Monoclinic Hg4SSe2Te from first principles

Hg4SSe2Te was built from Pb4SSe2Te (C2/m; itself made from Pb2SeTe by substitution) by replacing Pb by Sn, then replacing Sn by Hg.

We optimised the atoms and lattice with plane-wave r2SCAN, keeping the symmetry. For comparison we relaxed it with the hybrid HSE06 and PBEsol.

Computing times, on virtual CPUs of a shared AMD EPYC server
Method | k-points | One run
r2SCAN | 9×9×5 | 2.8 min on 1 CPU
PBEsol | 9×9×5 | 97 s on 1 CPU
r2SCAN+SOC | 9×9×5 | 2 min on 6 CPUs
HSE06 | 9×9×5 | 72 s on 16 CPUs
One run is the wall time to compute the 8-atom cell from scratch, at fixed geometry with those k-points, plus any analysis of its bands, orbitals and charges, which differs between methods.

A machine-learned potential finds that this structure, once disturbed, distorts and gains at least 80 meV per atom. The formation energy's elemental references include the S8 molecule. HSE06 tends to make a metal's bands too wide and its moments too large, so a GGA is often nearer to measurement. The density of states is a broadened average over interpolated bands, and can be 20% or more from the value at the Fermi level itself.

The crystal is monoclinic (C2/m). Its primitive cell in POSCAR format:
Hg4SSe2Te
1.0
6.7919 -2.0344 0.0128
6.7919 2.0344 0.0128
-1.2229 0 7.0324
S Se Te Hg
1 2 1 4
Direct
0 0 0.5
0.7453 0.7453 0.7387
0.2547 0.2547 0.2613
0.5 0.5 0
0.6192 0.6192 0.3931
0.3808 0.3808 0.6069
0.1307 0.1307 0.8549
0.8693 0.8693 0.1451

At 0 K, r2SCAN finds it unstable, with imaginary vibration at the zone centre (down to 84i cm⁻¹).

Property | r2SCAN | HSE06 | PBEsol
Formation energy (eV/atom) | −0.091 | −0.070 | −0.091
Volume per atom (Å³) | 24.30 | 24.28 | 23.29
Bulk modulus (GPa) | n/a | n/a | 66
Density of states at E_F (states/eV per atom) | 0.39 | 0.28 | 0.41
Shear modulus (GPa) | n/a | n/a | 21
Debye temperature from elasticity (K) | n/a | n/a | 171

It has no band gap in r2SCAN. It has none in HSE06 either.